Computed properties of VPt2Ag (P4/mmm)

VPt2Ag was built from VPd2Ag (P4/mmm) by replacing Pd by Pt.

Structure relaxed by r2SCAN in our DFT code. Also run on that structure: RPA@r2SCAN (VASP). Relaxed separately: the hybrid HSE06 (our DFT code) and PBEsol (our DFT code).

Computing times, on virtual CPUs of a shared Intel Xeon server
Method | k-points | One run
r2SCAN (our DFT code) | 15×15×5 | 79 s on 1 CPU
PBEsol (our DFT code) | 15×15×5 | 79 s on 1 CPU
r2SCAN+rVV10 (our DFT code) | 15×15×5 | 69 s on 1 CPU
HSE06 (our DFT code) | 12×12×4 | 1.7 min on 4 CPUs
HISS (our DFT code) | 12×12×4 | 97 s on 4 CPUs
RPA@r2SCAN (VASP) | n/a | not given
PBEsol+DMFT (w2dynamics) | 22×22×8 | not given
One run is the wall time to compute the 4-atom cell from scratch, at fixed geometry with those k-points, plus any analysis of its bands, orbitals and charges, which differs between methods. The RPA's time for a cell covers about twenty starts of its program, on the primitive cell and several k-meshes, which count as one run. DMFT's k-points and times are for primitive cells, which can have fewer atoms, and one run covers its bands and all the iterations of its loop.

The RPA's numerical error is about 5 meV per atom in a crystal with a clear gap and 15 in one without, or at times three times that, so it doesn't resolve smaller differences. The Fermi velocity is from interpolated bands, which at times puts it 10 to 20% too low. HSE06 tends to make a metal's bands too wide and its moments too large, so a GGA is often nearer to measurement. The density of states is a broadened average over interpolated bands, and can be 20% or more from the value at the Fermi level itself.

The crystal is tetragonal (P4/mmm). Its primitive cell in POSCAR format:
VPt2Ag
1.0
2.7748 0 0
0 2.7748 0
0 0 7.8444
V Pt Ag
1 2 1
Direct
0 0 0
0.5 0.5 0.224
0.5 0.5 0.776
0 0 0.5

Property | r2SCAN | HSE06 | PBEsol | RPA@r2SCAN
Formation energy (eV/atom) | −0.409 | −0.419 | −0.382 | −0.386
Volume per atom (Å³) | 15.10 | 15.02 | 14.76 | n/a
Bulk modulus (GPa) | n/a | 193 | 213 | n/a
Density of states at E_F (states/eV per atom) | 0.70 | 0.54 | 0.70 | n/a
Shear modulus (GPa) | n/a | 77 | 86 | n/a
Debye temperature from elasticity (K) | n/a | 304 | 321 | n/a
Highest phonon at Γ (cm⁻¹) | 293 | 297 | 296 | n/a
Mean Fermi velocity (10⁵ m/s) | 4.8 | 6.0 | 4.8 | n/a

It has no band gap in r2SCAN, and the states at the Fermi level are mainly V d and Pt d. It has none in HSE06 or HISS either. Dynamical mean-field theory (PBEsol+DMFT in w2dynamics; U = 4.9 eV and J = 0.64 eV on V d) describes the paramagnet at 600 K. Such results depend on U and J. The paramagnet is a Fermi liquid. It has a mass enhancement of 1.3 and no large unscreened d moment.

At 0 K, r2SCAN finds no imaginary vibration at the zone centre.